Relaxed structures: Cr2Al

In Cr2Al, one Al atom in 9 was replaced by Si, Sn or Pb. All runs used one cell of 27 atoms, in which the atoms and the lattice relaxed.

Si substituting for Al in Cr2Al (I4/mmm), 1 in 9, relaxed in PBE (GPAW):
{"group": "I4/mmm", "cell": {"a": 8.86, "c": 8.579}, "sites": [["Al", "8h", 0.1663, 0.1663, 0.5], ["Al", "8i", 0, 0.3366, 0], ["Cr", "4e", 0, 0, 0.3124], ["Cr", "16m", 0.1648, 0.1648, 0.1796], ["Cr", "16n", 0, 0.3325, 0.315], ["Si", "2a", 0, 0, 0]]}

Sn substituting for Al in Cr2Al (I4/mmm), 1 in 9, relaxed in PBE (GPAW):
{"group": "I4/mmm", "cell": {"a": 8.906, "c": 8.722}, "sites": [["Al", "8h", 0.1663, 0.1663, 0.5], ["Al", "8i", 0, 0.3381, 0], ["Cr", "4e", 0, 0, 0.321], ["Cr", "16m", 0.169, 0.169, 0.1865], ["Cr", "16n", 0, 0.3338, 0.3161], ["Sn", "2a", 0, 0, 0]]}

Pb substituting for Al in Cr2Al (I4/mmm), 1 in 9, relaxed in PBE (GPAW):
{"group": "I4/mmm", "cell": {"a": 8.929, "c": 8.752}, "sites": [["Al", "8h", 0.1662, 0.1662, 0.5], ["Al", "8i", 0, 0.3402, 0], ["Cr", "4e", 0, 0, 0.3234], ["Cr", "16m", 0.1703, 0.1703, 0.1878], ["Cr", "16n", 0, 0.3339, 0.3162], ["Pb", "2a", 0, 0, 0]]}
